Relaxed structures: NbCr2

In NbCr2, one Nb atom in 8 was replaced by Al, Ga or Sr. All runs used one cell of 24 atoms, in which the atoms and the lattice relaxed.

Al substituting for Nb in NbCr2 (Fd-3m), 1 in 8, relaxed in r2SCAN:
{"group": "P-43m", "cell": {"a": 6.886}, "sites": [["Al", "1b", 0.5, 0.5, 0.5], ["Cr", "4e", 0.1253, 0.1253, 0.8747], ["Cr", "12i", 0.1275, 0.377, 0.623], ["Nb", "3d", 0, 0, 0.5], ["Nb", "4e", 0.254, 0.254, 0.254]]}

Al substituting for Nb in NbCr2 (Fd-3m), 1 in 8, relaxed in PBEsol:
{"group": "P-43m", "cell": {"a": 6.844}, "sites": [["Al", "1b", 0.5, 0.5, 0.5], ["Cr", "4e", 0.1252, 0.1252, 0.8748], ["Cr", "12i", 0.1274, 0.3768, 0.6232], ["Nb", "3d", 0, 0, 0.5], ["Nb", "4e", 0.2536, 0.2536, 0.2536]]}

Al substituting for Nb in NbCr2 (Fd-3m), 1 in 8, relaxed in HSE06:
{"group": "P-43m", "cell": {"a": 6.843}, "sites": [["Al", "1b", 0.5, 0.5, 0.5], ["Cr", "4e", 0.1256, 0.1256, 0.8744], ["Cr", "12i", 0.1271, 0.3771, 0.6229], ["Nb", "3d", 0, 0, 0.5], ["Nb", "4e", 0.2548, 0.2548, 0.2548]]}

Al substituting for Nb in NbCr2 (Fd-3m), 1 in 8, relaxed in HISS:
{"group": "P-43m", "cell": {"a": 6.821}, "sites": [["Al", "1b", 0.5, 0.5, 0.5], ["Cr", "4e", 0.1258, 0.1258, 0.8742], ["Cr", "12i", 0.1266, 0.3772, 0.6228], ["Nb", "3d", 0, 0, 0.5], ["Nb", "4e", 0.2554, 0.2554, 0.2554]]}

Ga substituting for Nb in NbCr2 (Fd-3m), 1 in 8, relaxed in r2SCAN:
{"group": "P-43m", "cell": {"a": 6.883}, "sites": [["Cr", "4e", 0.1254, 0.1254, 0.8746], ["Cr", "12i", 0.1275, 0.3771, 0.6229], ["Ga", "1b", 0.5, 0.5, 0.5], ["Nb", "3d", 0, 0, 0.5], ["Nb", "4e", 0.2542, 0.2542, 0.2542]]}

Ga substituting for Nb in NbCr2 (Fd-3m), 1 in 8, relaxed in PBEsol:
{"group": "P-43m", "cell": {"a": 6.841}, "sites": [["Cr", "4e", 0.1252, 0.1252, 0.8748], ["Cr", "12i", 0.1275, 0.3769, 0.6231], ["Ga", "1b", 0.5, 0.5, 0.5], ["Nb", "3d", 0, 0, 0.5], ["Nb", "4e", 0.2539, 0.2539, 0.2539]]}

Ga substituting for Nb in NbCr2 (Fd-3m), 1 in 8, relaxed in HSE06:
{"group": "P-43m", "cell": {"a": 6.842}, "sites": [["Cr", "4e", 0.1257, 0.1257, 0.8743], ["Cr", "12i", 0.1269, 0.3773, 0.6227], ["Ga", "1b", 0.5, 0.5, 0.5], ["Nb", "3d", 0, 0, 0.5], ["Nb", "4e", 0.255, 0.255, 0.255]]}

Ga substituting for Nb in NbCr2 (Fd-3m), 1 in 8, relaxed in HISS:
{"group": "P-43m", "cell": {"a": 6.82}, "sites": [["Cr", "4e", 0.126, 0.126, 0.874], ["Cr", "12i", 0.1264, 0.3774, 0.6226], ["Ga", "1b", 0.5, 0.5, 0.5], ["Nb", "3d", 0, 0, 0.5], ["Nb", "4e", 0.2556, 0.2556, 0.2556]]}

Sr substituting for Nb in NbCr2 (Fd-3m), 1 in 8, relaxed in r2SCAN:
{"group": "P-43m", "cell": {"a": 6.978}, "sites": [["Cr", "4e", 0.1224, 0.1224, 0.8776], ["Cr", "12i", 0.1187, 0.3708, 0.6292], ["Nb", "3d", 0, 0, 0.5], ["Nb", "4e", 0.2478, 0.2478, 0.2478], ["Sr", "1b", 0.5, 0.5, 0.5]]}

Sr substituting for Nb in NbCr2 (Fd-3m), 1 in 8, relaxed in PBEsol:
{"group": "P-43m", "cell": {"a": 6.93}, "sites": [["Cr", "4e", 0.1226, 0.1226, 0.8774], ["Cr", "12i", 0.1186, 0.3709, 0.6291], ["Nb", "3d", 0, 0, 0.5], ["Nb", "4e", 0.2475, 0.2475, 0.2475], ["Sr", "1b", 0.5, 0.5, 0.5]]}

Sr substituting for Nb in NbCr2 (Fd-3m), 1 in 8, relaxed in HSE06:
{"group": "P-43m", "cell": {"a": 6.931}, "sites": [["Cr", "4e", 0.1221, 0.1221, 0.8779], ["Cr", "12i", 0.1192, 0.371, 0.629], ["Nb", "3d", 0, 0, 0.5], ["Nb", "4e", 0.2493, 0.2493, 0.2493], ["Sr", "1b", 0.5, 0.5, 0.5]]}

Sr substituting for Nb in NbCr2 (Fd-3m), 1 in 8, relaxed in HISS:
{"group": "P-43m", "cell": {"a": 6.906}, "sites": [["Cr", "4e", 0.1221, 0.1221, 0.8779], ["Cr", "12i", 0.1195, 0.3713, 0.6287], ["Nb", "3d", 0, 0, 0.5], ["Nb", "4e", 0.2506, 0.2506, 0.2506], ["Sr", "1b", 0.5, 0.5, 0.5]]}
